Orthorhombic In2ScAlP2N2 from first principles

In2ScAlP2N2 was modelled from In2GaAlN4 (I-4; itself made from InAlN2 by substitution) by rearranging the Ga and In atoms into a pattern of space group I-42m, then replacing Ga by Sc, then replacing 50% of the N by P in an ordered pattern.

Structure relaxed by PBE in the program VASP. Also run on that structure: LAK (VASP). Relaxed separately: the machine-learned potential PET-OMAD-S+D3(BJ).

Computing times, on virtual CPUs of a shared server
Method | k-points | One run
PBE (VASP) | 7×7×7 | 4.9 min on 1 CPU
LAK (VASP) | 7×7×7 | 12 min on 2 CPUs
PET-OMAD-S+D3(BJ) | n/a | under 1 s on 1 CPU
One run is the wall time to compute the 8-atom cell from scratch, at fixed geometry with those k-points, plus any analysis of its bands, orbitals and charges, which differs between methods.

The formation energy's elemental references include orthorhombic P.

Property | Method and value
Band gap (eV) | PBE gives 0.12, LAK gives 0.62
Formation energy (eV/atom) | PBE gives −0.446, PET-OMAD-S+D3(BJ) gives −0.502
Volume per atom (Å³) | PBE gives 18.74, PET-OMAD-S+D3(BJ) gives 17.73
Bulk modulus (GPa) | PET-OMAD-S+D3(BJ) gives 104
Harmonic-mean electron mass (m_e) | LAK gives 0.282
Harmonic-mean hole mass (m_e) | LAK gives 0.46

At 0 K, PET-OMAD-S+D3(BJ) finds no imaginary vibration in a supercell of 64 atoms. Its PBE energy of mixing from In2ScAlN4 and In2ScAlP4 in the I-42m structure is +132 meV/atom.

Orthorhombic, Fmm2 (No. 42), with a = 7.607 Å, b = 7.625 Å, c = 10.341 Å
N 8d (0.270, 0, 0.3759)
P 8c (0, 0.257, 0.1508)
Al 4a (0, 0, 0.7948)
In 8b (1/4, 1/4, 0.4945)
Sc 4a (0, 0, 0.3042)

Sc has 2 N at 2.18 and 2 P at 2.52 Å; Al has 2 N at 1.94 and 2 P at 2.38 Å; In has 2 N at 2.27 and 2 P at 2.50 Å.